Trigonal CuGa4 from first principles

CuGa4 was built from RhGe4 (P3121) by replacing Rh by Ru, then replacing Ru by Cu, then replacing Ge by Ga.

Our DFT code relaxed the cell in r2SCAN, with our DFT code's soft PAW datasets, plane waves to 500 eV, Gaussian smearing of 0.1 eV. That geometry also served for the hybrid HSE06 (our DFT code). A copy was also relaxed with PBEsol (our DFT code) and the machine-learned potential PET-OMat-S.

Computing times, on virtual CPUs of a shared AMD EPYC server
Method | k-points | One run
r2SCAN (our DFT code) | 6×6×4 | 1.8 min on 1 CPU
r2SCAN (VASP) | 6×6×4 | not given
PBEsol (our DFT code) | 6×6×4 | 71 s on 1 CPU
r2SCAN+rVV10 (our DFT code) | 6×6×4 | 62 s on 1 CPU
HSE06 (our DFT code) | 6×6×4 | 2.9 min on 8 CPUs
PET-OMat-S | n/a | under 1 s on 1 CPU
One run is the wall time to compute the 15-atom cell from scratch, at fixed geometry with those k-points, plus any analysis of its bands, orbitals and charges, which differs between methods.

HSE06 tends to make a metal's bands too wide and its moments too large, so a GGA is often nearer to measurement. The density of states is a broadened average over interpolated bands, and can be 20% or more from the value at the Fermi level itself.

The crystal is trigonal (P3121). Its primitive cell in extended XYZ format, in Å:
15
Lattice="5.9913 0 0 -2.9956 5.1886 0 0 0 8.0453" pbc="T T T"
Ga 0.6 0 6.704
Ga -0.3 0.519 1.341
Ga 2.696 4.669 4.023
Ga 3.52 0 6.704
Ga -1.76 3.048 1.341
Ga 1.236 2.14 4.023
Ga -0.026 2.592 7.446
Ga 0.764 3.871 2.082
Ga -0.738 3.915 4.764
Ga 2.257 1.274 0.599
Ga 2.97 2.597 5.963
Ga 3.76 1.318 3.281
Cu 1.737 0 2.682
Cu -0.869 1.505 5.364
Cu 2.127 3.684 0

Property | Method and value
Formation energy (eV/atom) | r2SCAN gives 0.017, PBEsol gives −0.041, PET-OMat-S gives −0.016
Volume per atom (Å³) | r2SCAN gives 16.67, PBEsol gives 16.42, PET-OMat-S gives 17.54
Bulk modulus (GPa) | PET-OMat-S gives 57
Density of states within 0.4 eV of E_F (states/eV per atom) | r2SCAN gives 0.33, HSE06 gives 0.29, PBEsol gives 0.33

It has no band gap in r2SCAN. It has none in HSE06 either.

At 0 K, PET-OMat-S finds no imaginary vibration in a supercell of 60 atoms.